Relaxed structures: TiTa2NbC4

Biaxial strain was applied to TiTa2NbC4 in the (001) plane. Positive strain is tensile. Indices refer to the conventional cell of the ordered crystal (Cmmm). On the tetragonal axes of the simpler crystal in which Ti and Nb aren't told apart, (001) is of the type {100}. The atoms and the rest of the lattice relaxed, so that the only stress is the imposed one.

TiTa2NbC4 (Cmmm), -1.6% biaxial strain in the (001) plane, relaxed in LDA (VASP):
{"group": "Cmmm", "cell": {"a": 6.108, "b": 8.642, "c": 3.135}, "sites": [["C", "4h", 0.2451, 0.5, 0.5], ["C", "4i", 0, 0.2532, 0], ["Nb", "2a", 0, 0, 0], ["Ta", "4f", 0.25, 0.25, 0.5], ["Ti", "2b", 0, 0.5, 0]]}

TiTa2NbC4 (Cmmm), -0.8% biaxial strain in the (001) plane, relaxed in LDA (VASP):
{"group": "Cmmm", "cell": {"a": 6.158, "b": 8.712, "c": 3.119}, "sites": [["C", "4h", 0.2451, 0.5, 0.5], ["C", "4i", 0, 0.253, 0], ["Nb", "2a", 0, 0, 0], ["Ta", "4f", 0.25, 0.25, 0.5], ["Ti", "2b", 0, 0.5, 0]]}

TiTa2NbC4 (Cmmm), +0.8% biaxial strain in the (001) plane, relaxed in LDA (VASP):
{"group": "Cmmm", "cell": {"a": 6.257, "b": 8.853, "c": 3.09}, "sites": [["C", "4h", 0.2451, 0.5, 0.5], ["C", "4i", 0, 0.2526, 0], ["Nb", "2a", 0, 0, 0], ["Ta", "4f", 0.25, 0.25, 0.5], ["Ti", "2b", 0, 0.5, 0]]}

TiTa2NbC4 (Cmmm), +1.6% biaxial strain in the (001) plane, relaxed in LDA (VASP):
{"group": "Cmmm", "cell": {"a": 6.307, "b": 8.923, "c": 3.076}, "sites": [["C", "4h", 0.2451, 0.5, 0.5], ["C", "4i", 0, 0.2524, 0], ["Nb", "2a", 0, 0, 0], ["Ta", "4f", 0.25, 0.25, 0.5], ["Ti", "2b", 0, 0.5, 0]]}

TiTa2NbC4 (Cmmm), +1.6% biaxial strain in the (001) plane, other dimensions held, relaxed in LDA (VASP):
{"group": "Cmmm", "cell": {"a": 6.307, "b": 8.923, "c": 3.104}, "sites": [["C", "4h", 0.2454, 0.5, 0.5], ["C", "4i", 0, 0.2524, 0], ["Nb", "2a", 0, 0, 0], ["Ta", "4f", 0.25, 0.25, 0.5], ["Ti", "2b", 0, 0.5, 0]]}
